Relaxed structures: Fe2As

In Fe2As, the spins of the Fe atoms were started parallel, alternating in sign from one plane of Fe to the next, or absent. The atoms, the lattice and the sizes of the moments relaxed in each state.

Fe2As (P4/nmm), spins ferromagnetic, relaxed in PBEsol (VASP):
{"group": "P4/nmm", "origin": 2, "cell": {"a": 3.573, "c": 5.773}, "sites": [["As", "2c", 0.25, 0.25, 0.2689], ["Fe", "2a", 0.25, 0.75, 0], ["Fe", "2c", 0.25, 0.25, 0.6777]]}

Fe2As (P4/nmm), spins alternating (100) planes, relaxed in PBEsol (VASP):
{"group": "P4/nmm", "origin": 2, "cell": {"a": 3.585, "c": 5.688}, "sites": [["As", "2c", 0.25, 0.25, 0.7372], ["Fe", "2a", 0.25, 0.75, 0], ["Fe", "2c", 0.25, 0.25, 0.3287]]}

Fe2As (P4/nmm), no spin, relaxed in PBEsol (VASP):
{"group": "P4/nmm", "origin": 2, "cell": {"a": 3.528, "c": 5.677}, "sites": [["As", "2c", 0.25, 0.25, 0.2707], ["Fe", "2a", 0.25, 0.75, 0], ["Fe", "2c", 0.25, 0.25, 0.6715]]}
